CdCuAl4O8 (F-43m)

This crystal was built from CuGa2O4 (Fd-3m) by replacing Ga by Al, then replacing 50% of the Cu by Cd in an ordered pattern.

The geometry is from PBE (VASP, 520 eV cutoff) under symmetry constraints. Values from the machine-learned potential SevenNet-0 follow a separate relaxation.

Computing times, on virtual CPUs of a shared server
Method | k-points | One run
PBE (VASP) | 6×6×6 | 3.6 min on 6 CPUs
SevenNet-0 | n/a | under 1 s on 1 CPU
One run is the wall time to compute the 14-atom cell from scratch, at fixed geometry with those k-points, plus any analysis of its bands, orbitals and charges, which differs between methods.

The density of states is a broadened average over interpolated bands, and can be 20% or more from the value at the Fermi level itself. The orbitals' densities at the program's own Fermi level add up to more than the PBE density of states. Two such values in three are over 10% too low, and some by half. PBE often misses the gap of magnetic compounds like this one. The spins were started parallel, and another order may lie lower.

The crystal is cubic (F-43m). Its primitive cell in extended XYZ format, in Å:
14
Lattice="0 4.1683 4.1683 4.1683 0 4.1683 4.1683 4.1683 0" pbc="T T T"
O 5.042 3.295 5.042
O 5.042 5.042 3.295
O 5.338 5.338 7.167
O 5.338 7.167 5.338
O 7.167 5.338 5.338
O 7.167 7.167 7.167
O 3.295 5.042 5.042
O 3.295 3.295 3.295
Cd 2.084 2.084 2.084
Cu 0 0 0
Al 5.203 5.203 5.203
Al 5.203 3.134 3.134
Al 3.134 3.134 5.203
Al 3.134 5.203 3.134

Property | PBE | SevenNet-0
Formation energy (eV/atom) | −2.336 | −2.377
Spin moment per atom (μB) | 0.07 | n/a
Volume per atom (Å³) | 10.35 | 10.34
Bulk modulus (GPa) | n/a | 180
Density of states within 0.4 eV of E_F (states/eV per atom) | 0.24 | n/a

It has no band gap in PBE, and the states at the Fermi level are mainly Cu d and O p.

At 0 K, SevenNet-0 finds no imaginary vibration at the zone centre. Its PBE energy of mixing from CuAl2O4 and CdAl2O4 in the I41/amd structure is +16 meV/atom.